Crystal record: Sc2PtPdBi2 (R3m)

This crystal was derived from Y2PtPdBi2 (R3m; itself made from YPtBi by substitution) by replacing Y by Sc.

How was it computed?
We optimised the atoms and lattice with plane-wave PBEsol in VASP, keeping the symmetry. We then ran the hybrid HSE06 (VASP) on the result. For comparison we relaxed it with the machine-learned potential SevenNet-0 and RPBE (GPAW).

Computing times, on virtual CPUs of a shared server
Method | k-points | One run
PBEsol (VASP) | 7×7×7 | not given
RPBE (GPAW) | 7×7×7 | 2.8 min on 4 CPUs
SCAN (GPAW) | 7×7×7 | 29 min on 2 CPUs
HSE06 (VASP) | 4×4×4 | not given
SevenNet-0 | n/a | under 1 s on 1 CPU
One run is the wall time to compute the 6-atom cell from scratch, at fixed geometry with those k-points, plus any analysis of its bands, orbitals and charges, which differs between methods.

Spin-orbit coupling is left out of the properties listed below, though the crystal holds Bi and Pt.

Where are the atoms?
The crystal is trigonal, R3m (No. 160, hexagonal axes), with a = 4.554 Å, c = 22.267 Å. Its sites are Sc 3a (0, 0, 0.7501), 3a (0, 0, 0.2498); Pd 3a (0, 0, 0.3751); Pt 3a (0, 0, 0.8747); Bi 3a (0, 0, 0.0009), 3a (0, 0, 0.4994).

What is known of its stability?
At 0 K, local-orbital PBE in the program CP2K finds no imaginary vibration at the zone centre.

What does the calculation predict?
Property | Method and value
Band gap (eV) | PBEsol gives 0.00, HSE06 gives 0.20, RPBE gives 0.00
Formation energy (eV/atom) | PBEsol gives −0.906, SevenNet-0 gives −0.895, RPBE gives −0.862
Volume per atom (Å³) | PBEsol gives 22.21, SevenNet-0 gives 23.20, RPBE gives 23.67
Bulk modulus (GPa) | SevenNet-0 gives 93
Highest TO phonon at Γ (cm⁻¹) | SevenNet-0 gives 169

It has no band gap in PBEsol. Local-orbital PBE in the program CP2K disagrees on the highest TO phonon at Γ, giving 225 cm⁻¹.